Ag2IrCo (I4/mmm)

Ag2IrCo was modelled from Ru2IrCo (I4/mmm; itself made from Ir by substitution) by replacing Ru by Ag.

Method
The geometry is from PBEsol (our DFT code, 420 eV cutoff) under symmetry constraints. Values from the machine-learned potential MACE-MPA-0 and PBE (VASP) follow a separate relaxation.

Computing times, on virtual CPUs of a shared Intel Xeon (Granite Rapids) server
Method | k-points | One run
PBEsol (our DFT code) | 13×13×13 | 3.8 min on 1 CPU
PBE (VASP) | 13×13×13 | not given
MACE-MPA-0 | n/a | under 1 s on 1 CPU
One run is the wall time to compute the 4-atom cell from scratch, at fixed geometry with those k-points, plus any analysis of its bands, orbitals and charges, which differs between methods.

The density of states is a broadened average over interpolated bands, and can be 20% or more from the value at the Fermi level itself. The Fermi velocity is from interpolated bands, which at times puts it 10 to 20% too low. Bulk Ag2IrCo was computed with parallel spins. At its relaxed geometry under PBEsol, one antiparallel start ends about 35 meV per magnetic atom higher, and no other order was tried.

Properties
Property | Method and value
Formation energy (eV/atom) | PBEsol gives 0.517, MACE-MPA-0 gives 0.512, PBE gives 0.489
Spin moment per atom (μB) | PBEsol gives 0.65, PBE gives 0.68
Volume per atom (Å³) | PBEsol gives 14.55, MACE-MPA-0 gives 15.35, PBE gives 15.33
Bulk modulus (GPa) | PBEsol gives 185
Density of states at E_F (states/eV per atom) | PBEsol gives 1.13, PBE gives 1.11
Shear modulus (GPa) | PBEsol gives 45
Highest phonon at Γ (cm⁻¹) | PBEsol gives 232, MACE-MPA-0 gives 209
Mean Fermi velocity (10⁵ m/s) | PBEsol gives 3.2, PBE gives 3.1

It has no band gap in PBEsol, and the states at the Fermi level are mainly Co d and Ir d.

Stability
At 0 K, PBEsol finds no imaginary vibration at the zone centre, though MACE-MPA-0 finds almost no stiffness against one strain. In PBEsol it is unstable against its elements.

Structure
The crystal is tetragonal (I4/mmm). Its primitive cell in fractional coordinates:
a, b, c = 4.939, 4.939, 4.939 Å; α, β, γ = 135.58°, 135.58°, 64.64°
Co 0 0 0
Ag 0.75 0.25 0.5
Ag 0.25 0.75 0.5
Ir 0.5 0.5 0